Relaxed structures: Fe2Pd

In Fe2Pd, every Pd atom was replaced by Co, Ni or Pt. Each began in the structure of Fe2Pd, and the atoms and the lattice relaxed within its symmetry.

Fe2Pd (Fd-3m), spin-polarized, relaxed in optB86b-vdW (VASP):
{"group": "Fd-3m", "origin": 2, "cell": {"a": 6.699}, "sites": [["Fe", "16c", 0, 0, 0], ["Pd", "8b", 0.125, 0.125, 0.625]]}

Fe2Pd (Fd-3m), spin-polarized, relaxed in HSE06 (our DFT code) (doubtful):
{"group": "Fd-3m", "origin": 2, "cell": {"a": 6.858}, "sites": [["Fe", "16c", 0, 0, 0], ["Pd", "8b", 0.125, 0.125, 0.625]]}

Fe2Co (Fd-3m), spin-polarized, relaxed in PBEsol (our DFT code):
{"group": "Fd-3m", "origin": 2, "cell": {"a": 6.419}, "sites": [["Co", "8b", 0.125, 0.125, 0.625], ["Fe", "16c", 0, 0, 0]]}

Fe2Co (Fd-3m), spin-polarized, relaxed in optB86b-vdW (VASP):
{"group": "Fd-3m", "origin": 2, "cell": {"a": 6.46}, "sites": [["Co", "8b", 0.125, 0.125, 0.625], ["Fe", "16c", 0, 0, 0]]}

Fe2Co (Fd-3m), spin-polarized, relaxed in r2SCAN (our DFT code) (doubtful):
{"group": "Fd-3m", "origin": 2, "cell": {"a": 6.628}, "sites": [["Co", "8b", 0.125, 0.125, 0.625], ["Fe", "16c", 0, 0, 0]]}

Fe2Co (Fd-3m), spin-polarized, relaxed in HSE06 (our DFT code) (doubtful):
{"group": "Fd-3m", "origin": 2, "cell": {"a": 6.752}, "sites": [["Co", "8b", 0.125, 0.125, 0.625], ["Fe", "16c", 0, 0, 0]]}

Fe2Ni (Fd-3m), spin-polarized, relaxed in optB86b-vdW (VASP):
{"group": "Fd-3m", "origin": 2, "cell": {"a": 6.489}, "sites": [["Fe", "16c", 0, 0, 0], ["Ni", "8b", 0.125, 0.125, 0.625]]}

Fe2Ni (Fd-3m), spin-polarized, relaxed in r2SCAN (our DFT code) (doubtful):
{"group": "Fd-3m", "origin": 2, "cell": {"a": 6.603}, "sites": [["Fe", "16c", 0, 0, 0], ["Ni", "8b", 0.125, 0.125, 0.625]]}

Fe2Ni (Fd-3m), spin-polarized, relaxed in HSE06 (our DFT code) (doubtful):
{"group": "Fd-3m", "origin": 2, "cell": {"a": 6.688}, "sites": [["Fe", "16c", 0, 0, 0], ["Ni", "8b", 0.125, 0.125, 0.625]]}

Fe2Pt (Fd-3m), spin-polarized, relaxed in PBEsol (our DFT code):
{"group": "Fd-3m", "origin": 2, "cell": {"a": 6.659}, "sites": [["Fe", "16c", 0, 0, 0], ["Pt", "8b", 0.125, 0.125, 0.625]]}

Fe2Pt (Fd-3m), spin-polarized, relaxed in optB86b-vdW (VASP):
{"group": "Fd-3m", "origin": 2, "cell": {"a": 6.708}, "sites": [["Fe", "16c", 0, 0, 0], ["Pt", "8b", 0.125, 0.125, 0.625]]}

Fe2Pt (Fd-3m), spin-polarized, relaxed in HSE06 (our DFT code) (doubtful):
{"group": "Fd-3m", "origin": 2, "cell": {"a": 6.827}, "sites": [["Fe", "16c", 0, 0, 0], ["Pt", "8b", 0.125, 0.125, 0.625]]}

Fe2Co (Fd-3m), held on the lattice of Fe2Pd, spin-polarized, relaxed in PBEsol (our DFT code):
{"group": "Fd-3m", "origin": 2, "cell": {"a": 6.652}, "sites": [["Co", "8b", 0.125, 0.125, 0.625], ["Fe", "16c", 0, 0, 0]]}

Fe2Co (Fd-3m), held on the lattice of Fe2Pd, spin-polarized, relaxed in optB86b-vdW (VASP):
{"group": "Fd-3m", "origin": 2, "cell": {"a": 6.699}, "sites": [["Co", "8b", 0.125, 0.125, 0.625], ["Fe", "16c", 0, 0, 0]]}

Fe2Co (Fd-3m), held on the lattice of Fe2Pd, spin-polarized, relaxed in r2SCAN (our DFT code):
{"group": "Fd-3m", "origin": 2, "cell": {"a": 6.797}, "sites": [["Co", "8b", 0.125, 0.125, 0.625], ["Fe", "16c", 0, 0, 0]]}

Fe2Co (Fd-3m), held on the lattice of Fe2Pd, spin-polarized, relaxed in HSE06 (our DFT code) (doubtful):
{"group": "Fd-3m", "origin": 2, "cell": {"a": 6.858}, "sites": [["Co", "8b", 0.125, 0.125, 0.625], ["Fe", "16c", 0, 0, 0]]}
